Trigonal PbSiCSn from first principles

PbSiCSn was built from GeSiCSn (R3m; itself made from SiC by substitution) by replacing Ge by Pb.

VASP relaxed the cell in rev-vdW-DF2, with PBE PAW potentials (C, Si, Sn_d, Pb_d), a 520 eV cutoff, Gaussian smearing of 0.1 eV.

Computing times, on virtual CPUs of a shared server
Method | k-points | One run
rev-vdW-DF2 (VASP) | 13×13×13 | 2.7 min on 12 CPUs
r2SCAN+rVV10 (VASP) | 13×13×13 | 11 min on 6 CPUs
One run is the wall time to compute the 8-atom cell from scratch, at fixed geometry with those k-points, plus any analysis of its bands, orbitals and charges, which differs between methods.

A machine-learned potential finds that this structure, once disturbed, distorts and gains at least 91 meV per atom. The density of states is a broadened average over interpolated bands, and can be 20% or more from the value at the Fermi level itself. The formation energy's elemental references include diamond-cubic C.

Property | rev-vdW-DF2
Formation energy (eV/atom) | 0.355
Volume per atom (Å³) | 20.57
Density of states at E_F (states/eV per atom) | 0.30

It has no band gap in rev-vdW-DF2.

In rev-vdW-DF2 it is unstable against its elements.

The crystal is trigonal (R3m). Its primitive cell in POSCAR format:
PbSiCSn
1.0
1.6569 2.8699 0
-1.6569 2.8699 0
0 -1.9133 17.3061
C Si Pb Sn
2 2 2 2
Direct
0.9773 0.9773 0.932
0.2635 0.2635 0.7904
0.942 0.942 0.8261
0.2272 0.2272 0.6816
0.51 0.51 0.5301
0.7212 0.7212 0.1636
0.4464 0.4464 0.3392
0.6623 0.6623 0.9869